Relaxed structures: MnCoB2

A uniaxial stress strained MnCoB2 along [100]. Positive strain is tensile. Indices refer to the conventional cell of the ordered crystal (Pmn21). The atoms and the rest of the lattice relaxed, so that the only stress is the imposed one.

MnCoB2 (Pmn21), -1% uniaxial strain along [100], spin-polarized, relaxed in PBEsol (VASP):
{"group": "Pmn2_1", "cell": {"a": 2.98, "b": 5.245, "c": 3.982}, "sites": [["B", "2a", 0, 0.2248, 0.6205], ["B", "2a", 0, 0.7062, 0.8793], ["Co", "2a", 0, 0.58, 0.3766], ["Mn", "2a", 0, 0.0647, 0.1236]]}

MnCoB2 (Pmn21), -0.5% uniaxial strain along [100], spin-polarized, relaxed in PBEsol (VASP):
{"group": "Pmn2_1", "cell": {"a": 2.995, "b": 5.233, "c": 3.979}, "sites": [["B", "2a", 0, 0.2247, 0.6207], ["B", "2a", 0, 0.7061, 0.8794], ["Co", "2a", 0, 0.5798, 0.3762], ["Mn", "2a", 0, 0.065, 0.1237]]}

MnCoB2 (Pmn21), +0.5% uniaxial strain along [100], spin-polarized, relaxed in PBEsol (VASP):
{"group": "Pmn2_1", "cell": {"a": 3.025, "b": 5.208, "c": 3.971}, "sites": [["B", "2a", 0, 0.2246, 0.6211], ["B", "2a", 0, 0.706, 0.8794], ["Co", "2a", 0, 0.5795, 0.3756], ["Mn", "2a", 0, 0.0655, 0.124]]}

MnCoB2 (Pmn21), +1% uniaxial strain along [100], spin-polarized, relaxed in PBEsol (VASP):
{"group": "Pmn2_1", "cell": {"a": 3.04, "b": 5.197, "c": 3.967}, "sites": [["B", "2a", 0, 0.2245, 0.6213], ["B", "2a", 0, 0.7059, 0.8793], ["Co", "2a", 0, 0.5794, 0.3753], ["Mn", "2a", 0, 0.0658, 0.1241]]}

MnCoB2 (Pmn21), +1% uniaxial strain along [100], other dimensions held, spin-polarized, relaxed in PBEsol (VASP):
{"group": "Pmn2_1", "cell": {"a": 3.04, "b": 5.22, "c": 3.974}, "sites": [["B", "2a", 0, 0.2247, 0.621], ["B", "2a", 0, 0.706, 0.8796], ["Co", "2a", 0, 0.5794, 0.3755], ["Mn", "2a", 0, 0.0655, 0.1239]]}
